Relaxed structures from a DFT study of interstitial O in GaP (F-43m)

They can include metastable forms and reference structures, such as a clean host or a free molecule. Learned potentials proposed many of the starting structures, and made any amorphous part.

A periodic cell (Ga27OP27, charge -2), relaxed in r2SCAN:
55
Lattice="-8.178 0 8.178 0 8.178 8.178 -8.178 8.178 0" pbc="T T T"
Ga -0.001 0.002 0.002
Ga -2.727 2.726 0.025
Ga -5.458 5.453 0.034
Ga -2.72 0.038 2.726
Ga -0.025 2.725 2.73
Ga -8.144 5.454 2.722
Ga -2.725 5.451 2.727
Ga -5.451 8.156 2.729
P -4.088 4.081 4.092
P -6.817 6.818 4.093
P -9.529 9.533 4.097
Ga -5.457 0.038 5.459
Ga -8.156 2.727 5.451
Ga -5.453 5.451 5.455
Ga -0.035 5.453 5.461
Ga -8.181 8.168 5.514
Ga -2.729 8.157 5.451
Ga -10.901 10.9 5.457
P -6.819 4.087 6.82
P -9.595 6.756 6.763
P -4.09 6.817 6.82
P -12.261 9.534 6.828
P -6.776 9.569 6.78
P -9.531 12.256 6.829
Ga -2.72 5.453 8.147
Ga -5.452 2.724 8.155
Ga -8.177 5.512 8.18
Ga -10.844 8.168 8.177
Ga -5.511 8.167 8.186
Ga -8.178 10.835 8.181
P -12.261 12.269 9.421
P -9.536 4.087 9.539
P -12.265 6.818 9.541
P -14.989 9.541 9.548
P -4.091 9.533 9.534
P -6.823 12.257 9.534
P -9.542 14.989 9.546
P -6.756 6.751 9.603
P -9.578 9.569 9.584
Ga -8.173 8.167 10.848
Ga -5.454 10.9 10.902
Ga -11.07 11.078 11.068
Ga -13.45 13.459 11.085
P -9.539 6.817 12.268
P -12.268 9.434 12.269
P -6.824 9.535 12.265
P -15.114 12.27 12.276
O -12.267 12.272 12.269
P -9.422 12.271 12.262
P -12.267 15.126 12.27
Ga -13.469 11.077 13.469
Ga -11.086 13.46 13.451
P -9.546 9.542 14.99
P -14.992 14.989 14.994
P -12.273 12.27 15.115

A periodic cell (Ga27OP27), relaxed in r2SCAN:
55
Lattice="-8.178 0 8.178 0 8.178 8.178 -8.178 8.178 0" pbc="T T T"
Ga -2.764 2.755 0.01
Ga -5.464 2.731 2.742
Ga -2.728 5.445 2.74
Ga -5.464 8.162 2.739
Ga -2.785 0.027 2.775
Ga -8.175 10.921 2.766
P -4.094 4.077 4.103
P -6.822 6.791 4.101
P -9.547 9.536 4.106
Ga -5.461 5.432 5.466
Ga -8.18 8.167 5.458
Ga -2.73 8.164 5.467
Ga -10.909 10.898 5.459
Ga -5.758 0.184 5.754
P -6.815 4.047 6.825
P -9.523 6.771 6.806
P -4.091 6.791 6.824
P -12.248 9.508 6.831
P -6.806 9.527 6.814
P -9.52 12.247 6.803
Ga -8.168 5.427 8.19
Ga -10.896 8.121 8.18
Ga -5.45 8.165 8.183
Ga -13.65 10.829 8.167
Ga -8.173 10.883 8.179
Ga -10.906 13.584 8.157
Ga -8.329 16.349 8.329
P -6.778 6.768 9.543
P -9.503 9.47 9.53
P -12.228 12.125 9.456
P -6.815 12.255 9.539
P -9.544 4.082 9.559
P -12.274 6.798 9.556
P -15.028 9.522 9.578
P -4.112 9.548 9.552
P -9.643 14.937 9.635
Ga -13.568 13.479 10.753
Ga -8.145 8.127 10.923
Ga -10.876 10.827 10.887
Ga -8.174 13.598 10.917
P -12.122 14.705 12.102
P -9.49 12.165 12.249
P -9.539 6.8 12.282
P -12.265 9.518 12.272
P -6.845 9.555 12.276
P -14.96 12.286 12.264
O -13.332 15.008 13.105
Ga -13.625 10.902 13.625
Ga -10.787 13.525 13.601
Ga -16.325 13.649 13.641
Ga -8.195 10.865 13.662
P -9.582 9.532 15.039
P -12.273 12.29 14.974
P -15.167 15.009 15.181
Ga -13.643 13.645 16.351

A periodic cell (Ga27OP27), relaxed in r2SCAN:
55
Lattice="-8.178 0 8.178 0 8.178 8.178 -8.178 8.178 0" pbc="T T T"
O -7.978 9.716 1.932
Ga -5.426 2.734 2.723
Ga -8.143 5.468 2.7
Ga -2.754 5.484 2.737
Ga -10.826 8.213 2.705
Ga -0.281 2.968 2.99
P -4.107 4.111 4.112
P -6.803 6.855 4.065
P -9.652 9.581 4.229
Ga -8.15 2.725 5.438
Ga -10.864 5.447 5.428
Ga -8.162 8.216 5.441
Ga -2.823 2.742 5.549
Ga -5.471 5.491 5.456
P -6.817 4.105 6.817
P -9.513 6.823 6.796
P -4.069 6.823 6.819
P -6.789 9.548 6.816
P -9.538 12.266 6.82
P -12.314 9.514 6.851
Ga -10.829 2.707 8.188
Ga -5.461 2.747 8.178
Ga -8.16 5.483 8.183
Ga -10.88 8.173 8.162
Ga -5.416 8.201 8.18
Ga -8.164 10.908 8.173
Ga -10.877 13.65 8.19
P -14.844 9.278 9.321
P -9.579 4.179 9.541
P -12.228 6.785 9.507
P -6.784 6.83 9.536
P -9.525 9.536 9.531
P -4.044 9.554 9.542
P -12.245 12.266 9.529
P -6.784 12.263 9.527
P -9.478 15.015 9.504
Ga -5.42 5.463 10.879
Ga -13.543 8.134 10.874
Ga -8.16 8.181 10.896
Ga -10.883 10.907 10.893
P -12.226 9.517 12.25
P -9.499 12.266 12.241
P -12.207 14.989 12.224
P -9.518 6.806 12.26
P -6.788 9.537 12.255
P -14.932 12.248 12.252
Ga -10.868 8.176 13.637
Ga -13.586 10.873 13.623
Ga -16.344 13.572 13.579
Ga -13.592 16.33 13.576
P -14.91 14.856 14.863
P -9.47 9.51 14.987
P -12.197 12.227 14.971
Ga -16.262 16.185 16.164
Ga -13.572 13.579 16.328

A periodic cell (Ga27OP27), relaxed in r2SCAN:
55
Lattice="-8.178 0 8.178 0 8.178 8.178 -8.178 8.178 0" pbc="T T T"
Ga -2.742 5.425 2.739
Ga -8.199 5.473 2.76
Ga -10.888 8.136 2.761
P -6.695 6.828 3.97
P -9.536 9.617 4.007
P -4.106 4.066 4.097
Ga -7.906 8.427 5.144
Ga -5.457 5.463 5.444
Ga -2.732 8.172 5.444
Ga -10.89 10.906 5.446
Ga -5.491 10.85 5.434
Ga -8.179 13.616 5.443
O -9.012 7.11 5.722
P -6.833 4.101 6.801
P -4.085 6.804 6.814
P -12.252 9.523 6.793
P -6.814 9.526 6.835
P -9.546 12.267 6.818
P -9.767 6.538 6.965
Ga -5.437 2.736 8.136
Ga -8.207 5.382 8.236
Ga -10.931 8.149 8.185
Ga -5.46 8.137 8.188
Ga -16.349 8.177 8.181
Ga -2.757 10.837 8.199
Ga -8.203 10.894 8.179
Ga -10.912 13.623 8.187
Ga -5.507 13.585 8.189
P -9.584 4.046 9.547
P -12.257 6.761 9.502
P -6.832 6.779 9.547
P -9.555 9.519 9.537
P -14.967 9.551 9.51
P -12.269 12.25 9.541
P -9.539 14.986 9.539
P -4.107 9.484 9.579
P -6.857 12.24 9.572
Ga -8.172 2.755 10.846
Ga -13.55 8.173 10.808
Ga -8.193 8.159 10.899
Ga -10.888 10.909 10.907
Ga -5.472 10.88 10.913
Ga -13.616 13.629 10.91
P -12.261 9.53 12.243
P -9.553 6.794 12.265
P -6.834 9.516 12.274
P -14.992 12.253 12.251
P -9.561 12.27 12.304
P -12.26 14.951 12.316
Ga -8.19 10.894 13.636
Ga -13.639 16.339 13.635
Ga -11.069 13.452 13.698
P -9.548 9.52 14.997
P -12.387 12.129 15.042
P -15.005 14.972 14.996

A periodic cell (Ga64OP64, charge -2), relaxed in r2SCAN:
129
Lattice="-10.904 0 10.904 0 10.904 10.904 -10.904 10.904 0" pbc="T T T"
Ga -5.446 5.455 0.034
Ga -8.186 8.196 0.039
Ga -2.73 0.003 2.73
P -4.086 4.093 4.086
P -6.815 6.819 4.089
P -9.542 9.549 4.088
P -12.265 12.274 4.085
Ga -5.442 0.052 5.443
Ga -0.036 5.454 5.446
Ga -13.59 8.196 5.444
Ga -8.183 13.605 5.447
Ga -8.178 2.725 5.452
Ga -5.45 5.455 5.45
Ga -8.179 8.184 5.451
Ga -10.906 10.913 5.458
Ga -13.626 13.635 5.457
P -6.815 4.093 6.815
P -9.541 6.819 6.815
P -4.089 6.819 6.816
P -6.815 9.547 6.815
P -12.26 9.563 6.821
P -14.975 12.281 6.819
P -9.554 12.268 6.818
P -12.272 14.985 6.817
Ga -8.187 0.052 8.187
Ga -13.595 5.455 8.184
Ga -8.18 5.455 8.18
Ga -10.908 8.183 8.179
Ga -5.451 8.184 8.179
Ga -0.04 8.196 8.186
Ga -13.656 10.885 8.211
Ga -8.179 10.914 8.179
Ga -16.355 13.629 8.179
Ga -5.448 13.606 8.182
Ga -10.879 13.662 8.211
Ga -13.625 16.36 8.179
P -9.544 4.093 9.544
P -6.814 6.819 9.541
P -15.053 9.488 9.48
P -9.54 9.545 9.54
P -4.088 9.549 9.543
P -12.266 12.271 9.536
P -14.995 14.999 9.539
P -9.485 15.059 9.484
P -12.261 6.825 9.555
P -17.715 12.281 9.559
P -6.818 12.268 9.554
P -12.273 17.722 9.556
Ga -10.901 0.003 10.9
Ga -13.637 2.74 10.897
Ga -10.907 5.465 10.907
Ga -13.656 8.219 10.877
Ga -8.178 8.183 10.908
Ga -16.323 10.885 10.878
Ga -10.91 10.912 10.91
Ga -5.459 10.913 10.905
Ga -19.077 13.635 10.908
Ga -13.627 13.628 10.907
Ga -8.212 13.662 10.879
Ga -10.88 16.33 10.881
Ga -16.355 16.36 10.91
Ga -13.628 19.083 10.906
P -12.267 4.092 12.267
P -14.979 6.825 12.272
P -9.555 6.826 12.261
P -12.266 9.537 12.268
P -17.713 9.563 12.274
P -6.82 9.563 12.26
P -20.449 12.274 12.269
P -14.999 12.271 12.268
P -9.534 12.27 12.267
P -4.085 12.274 12.266
P -17.717 14.985 12.262
P -12.267 14.998 12.267
P -6.817 14.986 12.271
P -14.978 17.722 12.261
P -9.555 17.723 12.273
P -12.267 20.454 12.267
Ga -10.898 2.74 13.636
Ga -13.628 5.465 13.627
Ga -8.185 5.454 13.594
Ga -16.355 8.184 13.625
Ga -5.444 8.196 13.59
Ga -19.076 10.913 13.628
Ga -13.624 10.912 13.624
Ga -10.906 13.628 13.628
Ga -5.457 13.635 13.625
Ga -8.179 16.36 13.624
Ga -10.906 19.083 13.627
Ga -10.877 8.217 13.657
Ga -8.211 10.884 13.657
Ga -16.323 13.662 13.655
Ga -13.653 16.33 13.654
P -17.716 17.728 14.86
P -12.273 6.825 14.979
P -14.994 9.545 14.994
P -17.716 12.268 14.98
P -12.267 12.27 14.999
P -6.819 12.28 14.976
P -20.44 15.005 14.998
P -9.539 14.999 14.995
P -12.261 17.723 14.979
P -14.995 20.452 14.996
P -9.479 9.485 15.056
P -15.05 15.06 15.05
Ga -10.877 10.884 16.323
Ga -13.654 13.662 16.322
Ga -13.626 8.183 16.355
Ga -16.355 10.914 16.355
Ga -10.91 16.36 16.355
Ga -16.527 16.543 16.526
Ga -18.898 18.912 16.54
P -12.274 9.563 17.714
P -14.98 12.269 17.716
P -9.558 12.281 17.715
P -17.72 14.88 17.719
P -12.262 14.986 17.717
P -20.578 17.728 17.722
O -17.719 17.737 17.719
P -14.861 17.729 17.716
P -17.719 20.596 17.719
Ga -18.912 16.542 18.912
Ga -16.541 18.913 18.898
Ga -13.629 10.913 19.075
Ga -10.908 13.635 19.077
P -12.269 12.274 20.449
P -14.998 15.005 20.44
P -20.443 20.452 20.443
P -17.722 17.729 20.577

A periodic cell (Ga64OP64), relaxed in r2SCAN:
129
Lattice="-10.904 0 10.904 0 10.904 10.904 -10.904 10.904 0" pbc="T T T"
Ga -0.122 0.021 0.118
Ga -2.734 5.448 2.731
Ga -5.456 8.172 2.73
Ga -8.192 10.9 2.732
Ga -0.026 2.727 2.754
P -4.096 4.082 4.095
P -6.823 6.809 4.091
P -9.552 9.53 4.093
P -12.288 12.255 4.106
Ga -8.182 2.729 5.463
Ga -5.454 5.451 5.452
Ga -8.184 8.172 5.455
Ga -2.73 8.174 5.455
Ga -10.914 10.895 5.457
Ga -5.458 10.898 5.456
Ga -13.638 13.629 5.464
Ga -8.183 13.621 5.452
Ga -10.9 16.367 5.469
P -6.82 4.091 6.819
P -9.548 6.805 6.818
P -4.092 6.809 6.821
P -12.274 9.524 6.815
P -6.821 9.534 6.819
P -15.004 12.258 6.821
P -9.546 12.256 6.815
P -12.267 14.991 6.819
Ga -5.46 2.728 8.175
Ga -10.952 2.752 8.201
Ga -8.188 5.446 8.186
Ga -10.912 8.166 8.183
Ga -5.457 8.173 8.181
Ga -13.634 10.892 8.178
Ga -8.184 10.897 8.181
Ga -2.733 10.901 8.189
Ga -10.905 13.624 8.177
Ga -5.454 13.621 8.181
Ga -13.629 16.351 8.181
Ga -8.479 0.233 8.469
P -12.275 6.798 9.541
P -6.819 6.805 9.544
P -14.999 9.514 9.524
P -9.545 9.529 9.543
P -4.094 9.531 9.547
P -12.268 12.256 9.538
P -6.816 12.255 9.543
P -14.994 14.983 9.539
P -9.539 14.986 9.537
P -12.256 17.715 9.532
P -9.555 4.086 9.554
P -17.72 12.303 9.584
Ga -8.198 2.732 10.932
Ga -10.916 5.45 10.914
Ga -13.634 8.169 10.905
Ga -8.185 8.166 10.908
Ga -16.374 10.873 10.896
Ga -10.907 10.894 10.905
Ga -5.457 10.895 10.912
Ga -13.633 13.618 10.9
Ga -8.178 13.624 10.903
Ga -2.76 13.634 10.929
Ga -16.362 16.338 10.899
Ga -10.904 16.348 10.901
Ga -5.475 16.371 10.898
Ga -13.628 19.069 10.898
P -14.992 12.236 12.25
P -14.981 17.69 12.247
P -12.279 4.083 12.277
P -15.001 6.81 12.269
P -9.544 6.799 12.271
P -17.732 9.533 12.275
P -12.267 9.526 12.267
P -6.817 9.524 12.269
P -20.474 12.272 12.297
P -9.54 12.256 12.265
P -4.111 12.259 12.288
P -17.714 14.959 12.255
P -12.264 14.975 12.261
P -6.824 14.994 12.266
P -9.54 17.714 12.26
P -12.339 20.426 12.334
Ga -10.904 8.17 13.636
Ga -13.628 10.89 13.629
Ga -8.18 10.891 13.631
Ga -16.353 13.597 13.614
Ga -10.902 13.618 13.63
Ga -5.471 13.631 13.638
Ga -19.1 16.285 13.585
Ga -13.625 16.334 13.622
Ga -8.186 16.352 13.63
Ga -16.348 19.044 13.598
Ga -10.906 19.072 13.628
Ga -13.677 21.799 13.672
P -17.677 17.583 14.885
P -12.272 6.81 14.999
P -14.998 9.537 14.997
P -9.516 9.511 15.002
P -12.246 12.234 14.992
P -17.724 12.257 14.992
P -6.828 12.259 15.004
P -14.972 14.942 14.971
P -20.46 14.985 15.007
P -9.543 14.984 14.994
P -12.256 17.693 14.981
P -15.012 20.401 15.004
Ga -19.022 18.93 16.197
Ga -13.615 13.595 16.349
Ga -16.334 16.288 16.333
Ga -13.609 19.05 16.344
Ga -16.349 21.8 16.344
Ga -10.887 10.875 16.378
Ga -10.905 16.341 16.36
P -17.536 20.153 17.511
P -12.273 9.534 17.73
P -14.994 12.257 17.721
P -9.604 12.327 17.728
P -17.721 14.978 17.719
P -12.274 14.975 17.712
P -14.915 17.611 17.68
P -20.417 17.74 17.707
O -18.691 20.596 18.497
Ga -16.231 18.961 19.032
Ga -13.606 16.303 19.094
Ga -19.081 16.357 19.075
Ga -21.787 19.105 19.088
P -17.721 17.742 20.419
P -12.302 12.277 20.474
P -15.013 14.99 20.457
P -20.6 20.478 20.601
Ga -19.097 19.103 21.796

A periodic cell (Ga64OP64), relaxed in r2SCAN:
129
Lattice="-10.904 0 10.904 0 10.904 10.904 -10.904 10.904 0" pbc="T T T"
Ga -2.698 2.705 0.022
O -10.677 12.46 1.941
Ga -2.688 0.033 2.72
Ga -5.452 2.726 2.731
Ga -2.793 5.501 2.744
Ga -10.903 8.187 2.716
Ga -5.454 8.164 2.73
Ga -0.306 2.963 2.995
P -4.128 4.107 4.115
P -6.838 6.825 4.095
P -9.553 9.57 4.071
P -12.407 12.303 4.239
Ga -8.203 8.202 5.447
Ga -0.014 5.442 5.453
Ga -5.489 5.466 5.473
Ga -2.736 8.178 5.455
Ga -10.92 10.93 5.45
Ga -5.453 10.903 5.454
Ga -8.18 13.606 5.452
Ga -2.843 2.747 5.559
P -6.839 4.086 6.834
P -9.549 6.819 6.811
P -4.102 6.818 6.824
P -12.267 9.541 6.809
P -6.822 9.543 6.815
P -9.548 12.266 6.822
P -12.289 14.998 6.833
P -15.06 12.251 6.875
Ga -0.016 8.105 8.114
Ga -5.501 2.717 8.217
Ga -8.198 5.459 8.19
Ga -2.745 5.453 8.194
Ga -10.908 8.18 8.176
Ga -5.46 8.183 8.184
Ga -13.629 10.898 8.18
Ga -8.182 10.903 8.18
Ga -2.722 10.905 8.185
Ga -10.914 13.631 8.181
Ga -5.447 13.621 8.18
Ga -8.177 16.329 8.164
P -12.271 6.816 9.538
P -6.822 6.815 9.546
P -14.99 9.53 9.533
P -9.546 9.541 9.543
P -4.088 9.541 9.545
P -12.273 12.265 9.544
P -6.815 12.261 9.543
P -9.543 14.985 9.542
P -12.277 17.713 9.544
P -9.562 4.092 9.554
P -17.75 12.235 9.553
P -15.012 14.985 9.551
Ga -8.181 2.732 10.893
Ga -10.915 5.469 10.917
Ga -5.459 5.453 10.912
Ga -13.632 8.177 10.904
Ga -8.181 8.182 10.906
Ga -16.349 10.889 10.895
Ga -10.907 10.905 10.906
Ga -5.447 10.905 10.908
Ga -13.636 13.628 10.907
Ga -8.177 13.625 10.905
Ga -5.44 16.327 10.897
Ga -10.906 16.353 10.901
Ga -8.157 19.029 10.877
Ga -13.624 19.092 10.916
P -20.296 11.991 12.042
P -17.683 9.483 12.235
P -12.235 20.463 12.244
P -12.347 4.18 12.279
P -15.018 6.825 12.258
P -9.546 6.823 12.271
P -12.271 9.54 12.268
P -6.815 9.541 12.267
P -14.999 12.258 12.262
P -9.542 12.264 12.269
P -4.083 12.268 12.273
P -17.726 14.987 12.269
P -12.268 14.99 12.266
P -6.815 14.987 12.27
P -14.991 17.718 12.267
P -9.542 17.715 12.263
Ga -8.181 5.457 13.619
Ga -10.913 8.179 13.635
Ga -5.447 8.181 13.628
Ga -19.003 10.834 13.602
Ga -13.636 10.901 13.63
Ga -8.177 10.903 13.63
Ga -16.359 13.623 13.627
Ga -10.907 13.627 13.631
Ga -13.629 16.355 13.63
Ga -8.181 16.355 13.628
P -12.279 6.816 14.999
P -15 9.536 14.992
P -9.542 9.538 14.991
P -17.719 12.252 14.983
P -12.269 12.259 14.992
P -6.816 12.266 14.995
P -20.431 15.005 15.011
P -14.993 14.985 14.987
P -9.544 14.991 14.992
P -17.714 17.71 14.983
P -12.262 17.721 14.985
P -14.972 20.45 14.972
Ga -8.18 8.165 16.34
Ga -5.445 10.893 16.339
Ga -13.629 19.083 16.347
Ga -10.906 10.897 16.356
Ga -13.63 13.626 16.353
Ga -8.184 13.627 16.357
Ga -16.353 16.349 16.351
Ga -10.909 16.355 16.354
P -12.274 9.533 17.716
P -14.988 12.26 17.718
P -9.541 12.257 17.718
P -17.713 14.972 17.707
P -12.264 14.984 17.717
P -20.441 17.677 17.685
P -14.983 17.708 17.711
P -17.703 20.422 17.692
Ga -19.071 21.777 19.043
Ga -10.903 13.621 19.083
Ga -13.627 16.346 19.082
Ga -16.349 19.068 19.072
P -20.397 20.307 20.318
P -14.97 14.966 20.447
P -17.697 17.676 20.422
P -12.235 12.242 20.452
Ga -21.746 21.639 21.629

A periodic cell (Ga64OP64), relaxed in r2SCAN:
129
Lattice="-10.904 0 10.904 0 10.904 10.904 -10.904 10.904 0" pbc="T T T"
Ga 0 2.724 2.723
Ga -2.726 5.449 2.725
Ga -8.188 5.483 2.755
Ga -10.88 8.161 2.753
P -6.681 6.846 3.961
P -9.524 9.644 3.995
P -4.093 4.089 4.089
P -12.268 12.267 4.086
Ga -7.905 8.434 5.143
Ga -2.728 2.728 5.448
Ga -5.451 5.475 5.438
Ga -10.888 10.917 5.44
Ga -8.186 2.734 5.451
O -9.015 7.108 5.72
P -6.829 4.115 6.803
P -4.082 6.816 6.807
P -12.248 9.538 6.796
P -6.787 9.565 6.824
P -14.995 12.268 6.807
P -9.537 12.275 6.808
P -12.264 14.994 6.808
P -9.779 6.541 6.967
Ga -5.453 2.747 8.155
Ga -8.205 5.386 8.246
Ga -2.723 5.452 8.172
Ga -10.932 8.165 8.196
Ga -5.452 8.159 8.173
Ga -13.613 10.909 8.156
Ga -8.19 10.908 8.172
Ga -2.738 10.879 8.176
Ga -10.902 13.634 8.173
Ga -5.47 13.618 8.175
Ga -8.178 16.358 8.178
Ga -10.902 19.078 8.178
P -12.275 6.781 9.53
P -6.825 6.803 9.536
P -14.975 9.541 9.515
P -9.543 9.532 9.53
P -4.1 9.524 9.546
P -17.714 12.278 9.517
P -12.261 12.268 9.534
P -6.826 12.257 9.544
P -14.991 14.996 9.534
P -9.54 14.993 9.539
P -12.266 17.716 9.539
P -9.574 4.04 9.57
Ga -10.915 5.436 10.913
Ga -5.451 5.453 10.9
Ga -19.077 8.181 10.902
Ga -13.605 8.175 10.868
Ga -8.182 8.172 10.899
Ga -16.335 10.92 10.867
Ga -10.897 10.905 10.896
Ga -5.457 10.898 10.906
Ga -19.078 13.623 10.896
Ga -13.623 13.636 10.896
Ga -8.179 13.633 10.907
Ga -2.735 13.618 10.909
Ga -5.471 16.346 10.91
Ga -10.9 16.359 10.904
Ga -13.628 19.077 10.908
Ga -10.911 21.783 10.914
P -14.946 6.801 12.209
P -12.258 9.535 12.25
P -17.693 9.56 12.228
P -20.453 12.285 12.234
P -12.277 4.077 12.272
P -9.546 6.807 12.26
P -6.821 9.533 12.265
P -14.984 12.272 12.253
P -9.54 12.266 12.267
P -4.096 12.258 12.275
P -17.721 14.992 12.258
P -12.261 14.995 12.266
P -6.836 14.997 12.288
P -14.994 17.714 12.269
P -9.536 17.722 12.267
P -12.263 20.421 12.29
Ga -16.263 8.197 13.525
Ga -8.179 5.451 13.624
Ga -10.902 8.176 13.624
Ga -5.455 8.175 13.629
Ga -13.613 10.908 13.611
Ga -8.178 10.902 13.629
Ga -19.061 10.964 13.554
Ga -16.349 13.636 13.617
Ga -10.893 13.639 13.632
Ga -5.459 13.63 13.632
Ga -13.622 16.36 13.632
Ga -13.63 21.8 13.633
P -12.265 6.814 14.986
P -14.974 9.548 14.969
P -9.543 9.539 14.991
P -17.71 12.276 14.976
P -12.263 12.264 14.983
P -6.822 12.268 14.996
P -20.445 14.992 14.987
P -14.994 14.99 14.986
P -9.561 15.008 15.02
P -17.72 17.713 14.991
P -12.258 17.695 15.022
P -14.993 20.436 14.995
Ga -13.627 8.18 16.345
Ga -16.35 10.903 16.336
Ga -5.453 10.903 16.35
Ga -19.077 13.633 16.345
Ga -13.694 13.561 16.339
Ga -10.902 5.454 16.351
Ga -8.177 8.177 16.352
Ga -10.906 10.903 16.354
Ga -11.08 16.184 16.41
Ga -16.356 16.352 16.354
Ga -13.626 19.074 16.356
P -12.265 9.534 17.715
P -15.025 12.23 17.723
P -9.546 12.266 17.717
P -17.723 14.992 17.716
P -20.443 17.718 17.715
P -14.993 17.71 17.717
P -17.718 20.444 17.715
P -12.392 14.861 17.764
Ga -8.18 10.904 19.075
Ga -10.932 13.582 19.101
Ga -13.671 16.325 19.094
Ga -16.354 19.078 19.075
P -17.718 17.719 20.443
P -20.442 20.442 20.442
P -12.289 12.228 20.464
P -15.022 14.969 20.46

A periodic cell (Ga27OP27), relaxed in HSE06:
55
Lattice="-8.178 0 8.178 0 8.178 8.178 -8.178 8.178 0" pbc="T T T"
Ga -5.463 2.736 2.746
Ga -2.718 5.444 2.737
Ga -5.467 8.163 2.737
Ga -2.783 0.034 2.776
Ga -8.176 10.917 2.768
P -4.09 4.087 4.1
P -6.822 6.791 4.099
P -9.543 9.536 4.115
Ga -2.731 2.726 5.457
Ga -5.464 5.431 5.467
Ga -8.178 8.16 5.463
Ga -2.731 8.165 5.474
Ga -5.751 0.185 5.746
P -6.82 4.056 6.831
P -9.531 6.771 6.81
P -4.092 6.788 6.824
P -12.244 9.516 6.832
P -6.799 9.529 6.805
P -9.517 12.245 6.805
Ga -8.173 5.431 8.197
Ga -13.645 5.472 8.174
Ga -10.901 8.123 8.184
Ga -5.453 8.161 8.179
Ga -13.653 10.83 8.166
Ga -8.171 10.875 8.175
Ga -2.766 10.923 8.186
Ga -10.902 13.585 8.158
Ga -8.332 16.345 8.332
P -12.222 12.122 9.45
P -6.778 6.771 9.549
P -9.51 9.477 9.532
P -6.812 12.249 9.531
P -9.546 4.071 9.554
P -12.274 6.796 9.561
P -15.031 9.522 9.576
P -4.121 9.547 9.552
P -9.647 14.935 9.645
Ga -13.568 13.474 10.753
Ga -8.157 8.123 10.921
Ga -10.883 10.824 10.893
Ga -8.166 13.595 10.911
P -12.119 14.702 12.1
P -9.485 12.165 12.24
P -9.543 6.801 12.29
P -12.27 9.513 12.277
P -6.851 9.554 12.268
P -14.961 12.286 12.264
O -13.321 15.021 13.1
Ga -13.619 10.908 13.624
Ga -10.787 13.518 13.6
Ga -16.326 13.647 13.641
Ga -8.191 10.869 13.66
P -9.574 9.533 15.036
P -12.272 12.294 14.98
P -15.167 15.012 15.176

A periodic cell (Ga27OP27, charge -2), relaxed in HSE06:
55
Lattice="-8.178 0 8.178 0 8.178 8.178 -8.178 8.178 0" pbc="T T T"
Ga -0.001 0.001 0.002
Ga -2.726 2.724 0.032
Ga -5.458 5.455 0.039
Ga -2.721 0.042 2.724
Ga -0.033 2.723 2.728
Ga -8.14 5.455 2.722
Ga -2.725 5.451 2.727
Ga -5.454 8.149 2.727
P -4.088 4.08 4.093
P -6.82 6.822 4.1
P -9.526 9.528 4.105
Ga -5.457 0.042 5.459
Ga -8.148 2.724 5.454
Ga -5.453 5.451 5.456
Ga -0.039 5.454 5.46
Ga -8.18 8.166 5.529
Ga -2.726 8.15 5.454
Ga -10.899 10.897 5.46
P -6.823 4.097 6.825
P -9.605 6.745 6.753
P -4.097 6.822 6.824
P -12.254 9.528 6.832
P -6.766 9.581 6.77
P -9.528 12.252 6.831
Ga -5.454 2.723 8.148
Ga -2.72 5.454 8.142
Ga -8.177 5.528 8.181
Ga -10.829 8.167 8.178
Ga -5.527 8.166 8.184
Ga -8.177 10.825 8.181
P -12.262 12.268 9.419
P -9.533 4.097 9.535
P -12.258 6.822 9.537
P -14.989 9.544 9.548
P -4.101 9.53 9.529
P -6.826 12.253 9.532
P -9.543 14.99 9.546
P -6.746 6.742 9.613
P -9.588 9.582 9.593
Ga -8.174 8.166 10.832
Ga -5.456 10.898 10.901
Ga -11.075 11.081 11.073
Ga -13.445 13.455 11.09
P -9.535 6.822 12.26
P -12.268 9.43 12.268
P -6.828 9.53 12.257
P -15.116 12.268 12.275
O -12.267 12.272 12.269
P -9.42 12.27 12.263
P -12.267 15.128 12.27
Ga -11.09 13.456 13.447
Ga -13.463 11.08 13.464
P -9.545 9.544 14.991
P -14.991 14.99 14.993
P -12.272 12.269 15.117

A periodic cell (Ga27OP27, charge -1, net moment 1 μB), relaxed in HSE06:
55
Lattice="-8.178 0 8.178 0 8.178 8.178 -8.178 8.178 0" pbc="T T T"
Ga -2.722 2.73 0.02
Ga -5.467 5.455 0.025
Ga -2.71 0.066 2.72
Ga -5.458 2.728 2.729
Ga -2.722 5.444 2.727
Ga -8.168 5.459 2.714
Ga -5.462 8.135 2.725
P -4.088 4.083 4.092
P -6.831 6.805 4.102
P -9.516 9.55 4.104
Ga -5.467 0.065 5.464
Ga -8.175 2.728 5.457
Ga -5.458 5.441 5.457
Ga -2.72 8.136 5.459
Ga -8.199 8.153 5.502
Ga -10.9 10.905 5.457
Ga -8.182 13.634 5.465
P -6.836 4.098 6.825
P -9.605 6.753 6.766
P -4.1 6.806 6.826
P -12.255 9.543 6.833
P -6.803 9.535 6.811
P -9.524 12.257 6.82
Ga -8.179 0.009 8.18
Ga -5.461 2.726 8.154
Ga -8.181 5.52 8.184
Ga -2.708 5.456 8.15
Ga -10.862 8.162 8.172
Ga -5.493 8.153 8.204
Ga -8.184 10.856 8.188
P -12.255 12.259 9.447
P -9.525 4.095 9.538
P -12.259 6.806 9.537
P -14.984 9.54 9.549
P -4.1 9.547 9.531
P -6.828 12.258 9.54
P -9.546 15.001 9.542
P -6.757 6.749 9.608
P -9.57 9.555 9.572
Ga -8.179 2.731 10.905
Ga -8.169 8.161 10.86
Ga -11.023 10.966 11
Ga -13.444 13.521 11.059
O -12.251 12.309 12.245
P -9.526 6.804 12.263
P -12.275 9.427 12.276
P -6.84 9.547 12.259
P -15.036 12.255 12.291
P -9.483 12.263 12.255
P -12.267 15.163 12.27
Ga -11.085 13.521 13.472
Ga -13.554 10.929 13.575
P -9.551 9.539 14.991
P -14.988 15.002 14.997
P -12.287 12.255 15.072
